Cr12AsP6 (P-6)

The starting structure is that of Cr12P7 (Pm), with the P on one of its sites replaced by As.

VASP relaxed the atoms and the lattice in PBE, with PBE PAW potentials (P, Cr_pv, As), a 520 eV cutoff, Gaussian smearing of 0.1 eV and 4×8×4 k-points along the computed cell's own vectors. The spins are collinear and spin–orbit coupling is left out, so no moment has an orbital part. An atom's moment is the part within a sphere round it, so the atoms' moments needn't add up to the cell's. In a test, such moments on V to Ni lay typically 0.2 to 0.4 μB from measured ordered moments. In a test, a search of spin orders like the one below ended with antiparallel spins for three in four known antiferromagnets, and with parallel ones for seven in eight ferromagnets.

Computing times, on virtual CPUs of a shared Intel Xeon server
Method | k-points | Work | Runs | Total CPU time
PBE (VASP) | 4×8×4 | 1 cell of 19 atoms, relaxed | 7 | 33 h
A total includes any relaxation, mostly from another method's geometry, and further runs for band edges, spin states, other properties or references, whose cells and meshes can differ.

A machine-learned potential finds that the relaxed structure, once disturbed, distorts and gains about 8 meV per atom or more. The PBE formation energy is against the pure elements, each relaxed by the same method, and has no fitted corrections. In a test on known compounds, such values lay typically 0.05 eV per atom from measured enthalpies, and over 0.18 in one case of ten. It doesn't show whether the crystal is stable against other compounds.

Property | Method and value
Net spin moment of the 19-atom cell | PBE gives 0.01 μB
Formation energy | PBE gives −0.365 eV/atom
Volume | PBE gives 12.22 Å³ per atom

In PBE the state given has antiparallel spins that cancel, and no gap or one of under 0.1 eV. Its spins started with sizes of 3 μB on Cr. The crystal was first relaxed from a start with parallel spins, and two other patterns of signs were then tried at that geometry. The first state is the one given. The nearest other had antiparallel spins that don't cancel, with a net moment of 4.29 μB for this cell, and lay 2 meV per atom of Cr above it. So small a difference leaves the true order open. The relaxation kept the symmetry of the atoms and their starting spins. Any distortions of under 0.02 Å were then averaged out. The crystal started in the space group Pm and ended in P-6.

The crystal is hexagonal, P-6 (No. 174), with a = 8.858 Å, c = 3.418 Å. These and the sites are of the conventional cell, and the computed one has 19 atoms.

Element | Site | Position | Spin moment in PBE (μB)
P | 3j | 0.2165, 0.0503, 0 | 0.00
P | 3k | 0.1249, 0.6228, 1/2 | −0.02
Cr | 3j | 0.1773, 0.4696, 0 | −0.16
Cr | 3j | 0.6474, 0.0572, 0 | 1.39
Cr | 3k | 0.1447, 0.1979, 1/2 | 0.98
Cr | 3k | 0.4277, 0.1122, 1/2 | −2.21
As | 1e | 2/3, 1/3, 0 | 0.02